Orthorhombic TiFeCoNi from first principles

TiFeCoNi was derived from MnFeCoNi (Pmm2; itself made from NiFe by substitution) by replacing Mn by Ti.

Method
We optimised the atoms and lattice with plane-wave PBEsol in VASP, keeping the symmetry. For comparison we relaxed it with the machine-learned potential MACE-MPA-0.

Computing times, on virtual CPUs of a shared AMD EPYC server
Method | k-points | One run
PBEsol (VASP) | 15×11×8 | 3.7 min on 2 CPUs
r2SCAN (VASP) | 15×11×8 | 15 min on 2 CPUs
MACE-MPA-0 | n/a | under 1 s on 1 CPU
One run is the wall time to compute the 4-atom cell from scratch, at fixed geometry with those k-points, plus any analysis of its bands, orbitals and charges, which differs between methods.

The cell's proportions changed by 70% as it relaxed. A machine-learned potential finds that this structure, once disturbed, distorts and gains at least 15 meV per atom. The Fermi velocity is from interpolated bands, which at times puts it 10 to 20% too low. The density of states is a broadened average over interpolated bands, and can be 20% or more from the value at the Fermi level itself. Bulk TiFeCoNi was computed with parallel spins. At its relaxed geometry under PBEsol, one antiparallel start ends about 25 meV per magnetic atom higher, and no other order was tried.

Structure
{"space_group": "Pmm2 (No. 25)", "abc_angstrom": [2.757, 3.292, 5.158], "angles": [90, 90, 90], "sites": [["Ti", "1a", 0, 0, 0.9975], ["Fe", "1a", 0, 0, 0.504], ["Co", "1d", 0.5, 0.5, 0.7396], ["Ni", "1d", 0.5, 0.5, 0.2588]]}

Properties
Property | PBEsol | MACE-MPA-0
Formation energy (eV/atom) | −0.198 | −0.192
Spin moment per atom (μB) | 0.82 | n/a
Volume per atom (Å³) | 11.71 | 12.34
Bulk modulus (GPa) | n/a | 169
Density of states at E_F (states/eV per atom) | 0.94 | n/a
Mean Fermi velocity (10⁵ m/s) | 2.5 | n/a

It has no band gap in PBEsol.

Stability
At 0 K, MACE-MPA-0 finds it unstable, with imaginary vibration in a supercell of 32 atoms (down to 26i cm⁻¹).